Relaxed structures: In4P3As

One point defect at a time was put into In4P3As: P vacancy (site 1 of 6); In vacancy (site 8 of 8). The perfect cell has 32 atoms. Its lattice was held, and the atoms relaxed.

In4P3As (Pm), relaxed in r2SCAN:
{"group": "Pm", "cell": {"a": 7.279, "b": 4.205, "c": 13.805, "beta": 90.01}, "sites": [["As", "1a", 0.3351, 0, 0.8158], ["As", "1b", 0.1658, 0.5, 0.5612], ["In", "1a", 0.3333, 0, 0.0064], ["In", "1a", 0.3399, 0, 0.4964], ["In", "1a", 0.6678, 0, 0.2486], ["In", "1a", 0.672, 0, 0.7479], ["In", "1b", 0.161, 0.5, 0.7517], ["In", "1b", 0.1656, 0.5, 0.2512], ["In", "1b", 0.8273, 0.5, 0.4968], ["In", "1b", 0.833, 0.5, 0.9999], ["P", "1a", 0.335, 0, 0.3105], ["P", "1a", 0.6682, 0, 0.5614], ["P", "1a", 0.6688, 0, 0.0628], ["P", "1b", 0.1644, 0.5, 0.0651], ["P", "1b", 0.8313, 0.5, 0.8132], ["P", "1b", 0.8316, 0.5, 0.3112]]}

In4P3As (Pm), relaxed in PBEsol:
{"group": "Pm", "cell": {"a": 7.244, "b": 4.187, "c": 13.736, "beta": 90.02}, "sites": [["As", "1a", 0.3352, 0, 0.816], ["As", "1b", 0.1658, 0.5, 0.5612], ["In", "1a", 0.3333, 0, 0.0069], ["In", "1a", 0.3402, 0, 0.4962], ["In", "1a", 0.6679, 0, 0.2485], ["In", "1a", 0.6722, 0, 0.7478], ["In", "1b", 0.1607, 0.5, 0.7519], ["In", "1b", 0.1655, 0.5, 0.2513], ["In", "1b", 0.8271, 0.5, 0.4966], ["In", "1b", 0.8329, 0.5, 0.9999], ["P", "1a", 0.3351, 0, 0.3103], ["P", "1a", 0.6684, 0, 0.5613], ["P", "1a", 0.669, 0, 0.0627], ["P", "1b", 0.1642, 0.5, 0.0652], ["P", "1b", 0.8309, 0.5, 0.8132], ["P", "1b", 0.8314, 0.5, 0.311]]}

A neutral P vacancy (site 1 of 6) in In4P3As (Pm), 32-atom cell, relaxed in r2SCAN:
31
Lattice="-7.2794 -4.2052 0.0008 7.2794 -4.2052 -0.0008 -0.0015 4.2052 13.8055" pbc="T T T"
In 1.18 -2.103 -0.001
In 0.984 -6.308 0.191
As -2.382 -4.262 2.554
As 4.898 -4.148 2.553
P 1.222 -2.103 2.583
In -0.705 -6.308 3.085
In -1.198 -2.103 3.423
In -4.824 -4.259 3.518
In 2.456 -4.151 3.518
As 6.19 -2.103 5.847
P 2.461 -4.2 6.083
As -1.192 -2.103 6.059
P 2.461 -0.006 6.083
In -2.395 -4.265 6.908
In 1.268 -2.103 6.949
In -2.395 0.06 6.908
In -6.002 -2.103 6.98
P 1.175 -2.103 9.517
P -2.465 0.025 9.501
P 4.814 -0.025 9.501
P 1.227 2.103 9.551
In -1.263 -2.103 10.32
In -4.89 0.032 10.412
In 2.389 -0.032 10.411
In -1.216 2.103 10.355
P -1.36 -2.103 12.893
P -1.246 2.103 12.918
P 2.298 -0.065 13.01
P -4.981 0.065 13.011
In -2.523 0.033 13.737
In 4.756 -0.033 13.736

A neutral P vacancy (site 1 of 6) in In4P3As (Pm), 32-atom cell, relaxed in PBEsol:
31
Lattice="-7.2444 -4.1866 0.001 7.2444 -4.1866 -0.001 -0.002 4.1866 13.7359" pbc="T T T"
In 1.173 -2.093 -0.001
In 0.986 -6.28 0.182
As -2.37 -4.265 2.552
As 4.875 -4.108 2.551
P 1.205 -2.093 2.567
In -0.652 -6.28 3.064
In -1.208 -2.093 3.393
In -4.817 -4.233 3.496
In 2.427 -4.14 3.495
As 6.16 -2.093 5.806
As -1.189 -2.093 6.024
P 2.445 -4.185 6.052
P 2.445 -0.002 6.052
In -2.385 -4.248 6.87
In 1.262 -2.093 6.908
In -2.385 0.061 6.87
In -5.977 -2.093 6.954
P 1.17 -2.093 9.467
P -2.454 0.024 9.453
P 4.79 -0.024 9.452
P 1.223 2.093 9.512
In -1.256 -2.093 10.267
In -1.211 2.093 10.302
In -4.865 0.034 10.362
In 2.379 -0.034 10.361
P -1.353 -2.093 12.832
P 2.29 -0.064 12.948
P -4.954 0.064 12.949
P -1.24 2.093 12.854
In -2.508 0.033 13.676
In 4.736 -0.033 13.675

A neutral In vacancy (site 8 of 8) in In4P3As (Pm), 32-atom cell, relaxed in r2SCAN:
31
Lattice="-7.2794 -4.2052 0.0008 7.2794 -4.2052 -0.0008 -0.0015 4.2052 13.8055" pbc="T T T"
As -2.465 -4.205 2.54
P 1.196 -6.296 2.584
As 4.861 -4.205 2.599
P 1.196 -2.114 2.584
In -1.186 -6.28 3.547
In -4.933 -4.205 3.517
In 2.384 -4.205 3.496
In -1.186 -2.131 3.547
P 2.426 -4.205 6.068
P 2.463 0 6.063
As -1.317 -2.322 6.176
As 5.962 -1.883 6.175
In -6.043 -2.121 6.914
In 1.236 -2.084 6.913
In -2.421 0 6.919
P 4.891 0 9.355
P 1.246 -2.092 9.495
P -2.411 0 9.506
P 1.246 2.092 9.495
In -1.204 -2.144 10.287
In -4.844 0 10.333
In 2.513 0 10.298
In -1.204 2.144 10.287
P -1.199 -2.111 12.893
P -4.871 0 12.924
P 2.44 0 12.912
P -1.199 2.111 12.893
In -2.426 0 13.698
In 4.864 0 13.749
In 1.217 -2.093 13.793
In 1.217 2.093 13.793

A neutral In vacancy (site 8 of 8) in In4P3As (Pm), 32-atom cell, relaxed in PBEsol:
31
Lattice="-7.2444 -4.1866 0.001 7.2444 -4.1866 -0.001 -0.002 4.1866 13.7359" pbc="T T T"
As -2.454 -4.187 2.519
P 1.189 -6.272 2.58
As 4.851 -4.187 2.607
P 1.189 -2.102 2.58
In -4.906 -4.187 3.527
In 2.372 -4.187 3.491
In -1.178 -6.239 3.57
In -1.178 -2.134 3.57
P 2.411 -4.187 6.047
P 2.527 0 6.065
As -1.364 -2.411 6.191
As 5.881 -1.775 6.19
In -6.034 -2.128 6.856
In 1.211 -2.058 6.855
In -2.388 0 6.862
P -2.379 -4.187 9.201
P 1.237 -2.078 9.436
P -2.394 0 9.447
P 1.237 2.078 9.436
In -1.211 -2.157 10.222
In 2.524 0 10.236
In -1.211 2.157 10.222
In -4.822 0 10.261
P -1.19 -2.106 12.818
P -4.847 0 12.848
P 2.434 0 12.843
P -1.19 2.106 12.818
In -2.409 0 13.615
In 1.214 -2.085 13.728
In 4.847 0 13.694
In 1.214 2.085 13.728
